Relaxed structures: Ca2Nb2O7

Biaxial strain was applied to Ca2Nb2O7 in the (110) plane. Positive strain is tensile. The atoms and the rest of the lattice relaxed, so that the only stress is the imposed one.

Ca2Nb2O7 (Fd-3m), -1% biaxial strain in the (110) plane, relaxed in PBEsol (Quantum ESPRESSO):
{"group": "Imma", "cell": {"a": 7.283, "b": 7.4, "c": 10.299}, "sites": [["Ca", "4a", 0, 0, 0], ["Ca", "4d", 0.25, 0.25, 0.75], ["Nb", "4b", 0, 0, 0.5], ["Nb", "4c", 0.25, 0.25, 0.25], ["O", "4e", 0, 0.25, 0.1803], ["O", "4e", 0, 0.25, 0.5679], ["O", "4e", 0, 0.25, 0.8761], ["O", "16j", 0.1944, 0.0567, 0.3748]]}

Ca2Nb2O7 (Fd-3m), -0.5% biaxial strain in the (110) plane, relaxed in PBEsol (Quantum ESPRESSO):
{"group": "Imma", "cell": {"a": 7.32, "b": 7.378, "c": 10.351}, "sites": [["Ca", "4a", 0, 0, 0], ["Ca", "4d", 0.25, 0.25, 0.75], ["Nb", "4b", 0, 0, 0.5], ["Nb", "4c", 0.25, 0.25, 0.25], ["O", "4e", 0, 0.25, 0.1812], ["O", "4e", 0, 0.25, 0.5679], ["O", "4e", 0, 0.25, 0.8755], ["O", "16j", 0.1936, 0.0569, 0.3749]]}

Ca2Nb2O7 (Fd-3m), +0.5% biaxial strain in the (110) plane, relaxed in PBEsol (Quantum ESPRESSO):
{"group": "Imma", "cell": {"a": 7.335, "b": 7.393, "c": 10.455}, "sites": [["Ca", "4a", 0, 0, 0], ["Ca", "4d", 0.25, 0.25, 0.75], ["Nb", "4b", 0, 0, 0.5], ["Nb", "4c", 0.25, 0.25, 0.25], ["O", "4e", 0, 0.25, 0.1821], ["O", "4e", 0, 0.25, 0.5671], ["O", "4e", 0, 0.25, 0.8755], ["O", "16j", 0.1927, 0.0579, 0.3749]]}

Ca2Nb2O7 (Fd-3m), +1% biaxial strain in the (110) plane, relaxed in PBEsol (Quantum ESPRESSO):
{"group": "Imma", "cell": {"a": 7.315, "b": 7.43, "c": 10.507}, "sites": [["Ca", "4a", 0, 0, 0], ["Ca", "4d", 0.25, 0.25, 0.75], ["Nb", "4b", 0, 0, 0.5], ["Nb", "4c", 0.25, 0.25, 0.25], ["O", "4e", 0, 0.25, 0.1822], ["O", "4e", 0, 0.25, 0.5663], ["O", "4e", 0, 0.25, 0.8759], ["O", "16j", 0.1925, 0.0587, 0.3749]]}

Ca2Nb2O7 (Fd-3m), +1% biaxial strain in the (110) plane, other dimensions held, relaxed in PBEsol (Quantum ESPRESSO):
{"group": "Imma", "cell": {"a": 7.356, "b": 7.43, "c": 10.507}, "sites": [["Ca", "4a", 0, 0, 0], ["Ca", "4d", 0.25, 0.25, 0.75], ["Nb", "4b", 0, 0, 0.5], ["Nb", "4c", 0.25, 0.25, 0.25], ["O", "4e", 0, 0.25, 0.1829], ["O", "4e", 0, 0.25, 0.5662], ["O", "4e", 0, 0.25, 0.8756], ["O", "16j", 0.1919, 0.0588, 0.3749]]}
